Relaxed structures: Hf2Al3C4

Shear strain was applied to Hf2Al3C4 between [0001] and [1-100]. The strain is the decrease of the right angle between them, in hundredths of a radian. Indices refer to the conventional cell of the ordered crystal (P63/mmc). Only the atoms relaxed in the strained cells.

Hf2Al3C4 (P63/mmc), +1.8% shear strain between [0001] and [1-100], relaxed in r2SCAN:
{"group": "C2/m", "cell": {"a": 5.758, "b": 3.324, "c": 22.056, "beta": 91.03}, "sites": [["Al", "4i", 0.001, 0, 0.6588], ["Al", "4i", 0.001, 0, 0.1588], ["Al", "4i", 0.1666, 0.5, 0.25], ["C", "2a", 0, 0, 0], ["C", "2c", 0, 0, 0.5], ["C", "4i", 0, 0, 0.75], ["C", "4i", 0.1663, 0.5, 0.3727], ["C", "4i", 0.167, 0.5, 0.1273], ["Hf", "4i", 0.1652, 0.5, 0.9422], ["Hf", "4i", 0.168, 0.5, 0.5578]]}

Hf2Al3C4 (P63/mmc), +1.8% shear strain between [0001] and [1-100], relaxed in PBEsol:
{"group": "C2/m", "cell": {"a": 5.743, "b": 3.316, "c": 21.963, "beta": 91.03}, "sites": [["Al", "4i", 0.0015, 0, 0.6583], ["Al", "4i", 0.0015, 0, 0.1583], ["Al", "4i", 0.1666, 0.5, 0.25], ["C", "2a", 0, 0, 0], ["C", "2c", 0, 0, 0.5], ["C", "4i", 0, 0, 0.75], ["C", "4i", 0.1659, 0.5, 0.3737], ["C", "4i", 0.1675, 0.5, 0.1263], ["Hf", "4i", 0.1652, 0.5, 0.9423], ["Hf", "4i", 0.1681, 0.5, 0.5577]]}

Hf2Al3C4 (P63/mmc), +3.6% shear strain between [0001] and [1-100], relaxed in r2SCAN:
{"group": "C2/m", "cell": {"a": 5.759, "b": 3.324, "c": 22.058, "beta": 92.06}, "sites": [["Al", "4i", 0.0019, 0, 0.6589], ["Al", "4i", 0.0022, 0, 0.1588], ["Al", "4i", 0.1665, 0.5, 0.2499], ["C", "2a", 0, 0, 0], ["C", "2c", 0, 0, 0.5], ["C", "4i", 0, 0, 0.75], ["C", "4i", 0.1659, 0.5, 0.3727], ["C", "4i", 0.1673, 0.5, 0.1274], ["Hf", "4i", 0.1637, 0.5, 0.9422], ["Hf", "4i", 0.1693, 0.5, 0.5578]]}

Hf2Al3C4 (P63/mmc), +3.6% shear strain between [0001] and [1-100], relaxed in PBEsol:
{"group": "C2/m", "cell": {"a": 5.744, "b": 3.316, "c": 21.966, "beta": 92.06}, "sites": [["Al", "4i", 0.0029, 0, 0.6583], ["Al", "4i", 0.0032, 0, 0.1583], ["Al", "4i", 0.1664, 0.5, 0.2499], ["C", "2a", 0, 0, 0], ["C", "2c", 0, 0, 0.5], ["C", "4i", 0.0001, 0, 0.75], ["C", "4i", 0.165, 0.5, 0.3736], ["C", "4i", 0.1683, 0.5, 0.1264], ["Hf", "4i", 0.1636, 0.5, 0.9423], ["Hf", "4i", 0.1694, 0.5, 0.5577]]}

Hf2Al3C4 (P63/mmc), +5.4% shear strain between [0001] and [1-100], relaxed in r2SCAN:
{"group": "C2/m", "cell": {"a": 5.76, "b": 3.324, "c": 22.063, "beta": 93.09}, "sites": [["Al", "4i", 0.0027, 0, 0.659], ["Al", "4i", 0.0035, 0, 0.1588], ["Al", "4i", 0.1664, 0.5, 0.2498], ["C", "2a", 0, 0, 0], ["C", "2c", 0, 0, 0.5], ["C", "4i", 0.0001, 0, 0.25], ["C", "4i", 0.1656, 0.5, 0.3726], ["C", "4i", 0.1678, 0.5, 0.1275], ["Hf", "4i", 0.1621, 0.5, 0.9422], ["Hf", "4i", 0.1704, 0.5, 0.5578]]}

Hf2Al3C4 (P63/mmc), +5.4% shear strain between [0001] and [1-100], relaxed in PBEsol:
{"group": "C2/m", "cell": {"a": 5.745, "b": 3.316, "c": 21.971, "beta": 93.09}, "sites": [["Al", "4i", 0.0041, 0, 0.6584], ["Al", "4i", 0.0051, 0, 0.1583], ["Al", "4i", 0.1662, 0.5, 0.2498], ["C", "2a", 0, 0, 0], ["C", "2c", 0, 0, 0.5], ["C", "4i", 0, 0, 0.75], ["C", "4i", 0.1642, 0.5, 0.3736], ["C", "4i", 0.1694, 0.5, 0.1265], ["Hf", "4i", 0.1621, 0.5, 0.9424], ["Hf", "4i", 0.1706, 0.5, 0.5577]]}
